Relaxed structures: Ba2SrTi3O9

Biaxial strain was applied to Ba2SrTi3O9 in the (100) plane. Positive strain is tensile. The atoms and the rest of the lattice relaxed, so that the only stress is the imposed one.

Ba2SrTi3O9 (P4mm), relaxed in PBE (VASP):
{"group": "P4mm", "cell": {"a": 3.976, "c": 12.439}, "sites": [["Ba", "1b", 0.5, 0.5, 0.1929], ["Ba", "1b", 0.5, 0.5, 0.5324], ["O", "1a", 0, 0, 0.1761], ["O", "1a", 0, 0, 0.516], ["O", "1a", 0, 0, 0.8528], ["O", "2c", 0, 0.5, 0.0119], ["O", "2c", 0, 0.5, 0.3536], ["O", "2c", 0, 0.5, 0.6941], ["Sr", "1b", 0.5, 0.5, 0.8662], ["Ti", "1a", 0, 0, 0.0278], ["Ti", "1a", 0, 0, 0.3688], ["Ti", "1a", 0, 0, 0.7079]]}

Ba2SrTi3O9 (P4mm), +0.5% biaxial strain in the (100) plane, relaxed in PBE (VASP):
{"group": "Pmm2", "cell": {"a": 3.962, "b": 3.996, "c": 12.501}, "sites": [["Ba", "1d", 0.5, 0.5, 0.1933], ["Ba", "1d", 0.5, 0.5, 0.5329], ["O", "1a", 0, 0, 0.1751], ["O", "1a", 0, 0, 0.5154], ["O", "1a", 0, 0, 0.8526], ["O", "1b", 0, 0.5, 0.0118], ["O", "1b", 0, 0.5, 0.3538], ["O", "1b", 0, 0.5, 0.6947], ["O", "1c", 0.5, 0, 0.0113], ["O", "1c", 0.5, 0, 0.353], ["O", "1c", 0.5, 0, 0.6934], ["Sr", "1d", 0.5, 0.5, 0.8669], ["Ti", "1a", 0, 0, 0.0279], ["Ti", "1a", 0, 0, 0.3693], ["Ti", "1a", 0, 0, 0.7086]]}

Ba2SrTi3O9 (P4mm), +1% biaxial strain in the (100) plane, relaxed in PBE (VASP):
{"group": "Pmm2", "cell": {"a": 3.948, "b": 4.015, "c": 12.563}, "sites": [["Ba", "1d", 0.5, 0.5, 0.1937], ["Ba", "1d", 0.5, 0.5, 0.5335], ["O", "1a", 0, 0, 0.1741], ["O", "1a", 0, 0, 0.5148], ["O", "1a", 0, 0, 0.8523], ["O", "1b", 0, 0.5, 0.0118], ["O", "1b", 0, 0.5, 0.3541], ["O", "1b", 0, 0.5, 0.6953], ["O", "1c", 0.5, 0, 0.0107], ["O", "1c", 0.5, 0, 0.3523], ["O", "1c", 0.5, 0, 0.6927], ["Sr", "1d", 0.5, 0.5, 0.8677], ["Ti", "1a", 0, 0, 0.028], ["Ti", "1a", 0, 0, 0.3698], ["Ti", "1a", 0, 0, 0.7093]]}

Ba2SrTi3O9 (P4mm), +1.5% biaxial strain in the (100) plane, relaxed in PBE (VASP):
{"group": "Pmm2", "cell": {"a": 3.935, "b": 4.035, "c": 12.626}, "sites": [["Ba", "1d", 0.5, 0.5, 0.1941], ["Ba", "1d", 0.5, 0.5, 0.5342], ["O", "1a", 0, 0, 0.1731], ["O", "1a", 0, 0, 0.5141], ["O", "1a", 0, 0, 0.8521], ["O", "1b", 0, 0.5, 0.0117], ["O", "1b", 0, 0.5, 0.3544], ["O", "1b", 0, 0.5, 0.6958], ["O", "1c", 0.5, 0, 0.01], ["O", "1c", 0.5, 0, 0.3516], ["O", "1c", 0.5, 0, 0.6919], ["Sr", "1d", 0.5, 0.5, 0.8685], ["Ti", "1a", 0, 0, 0.0281], ["Ti", "1a", 0, 0, 0.3703], ["Ti", "1a", 0, 0, 0.71]]}

Ba2SrTi3O9 (P4mm), +1.5% biaxial strain in the (100) plane, other dimensions held, relaxed in PBE (VASP):
{"group": "Pmm2", "cell": {"a": 3.976, "b": 4.035, "c": 12.626}, "sites": [["Ba", "1d", 0.5, 0.5, 0.1942], ["Ba", "1d", 0.5, 0.5, 0.5342], ["O", "1a", 0, 0, 0.1729], ["O", "1a", 0, 0, 0.5139], ["O", "1a", 0, 0, 0.8519], ["O", "1b", 0, 0.5, 0.0113], ["O", "1b", 0, 0.5, 0.3539], ["O", "1b", 0, 0.5, 0.6951], ["O", "1c", 0.5, 0, 0.0104], ["O", "1c", 0.5, 0, 0.3523], ["O", "1c", 0.5, 0, 0.6929], ["Sr", "1d", 0.5, 0.5, 0.8687], ["Ti", "1a", 0, 0, 0.028], ["Ti", "1a", 0, 0, 0.3703], ["Ti", "1a", 0, 0, 0.71]]}
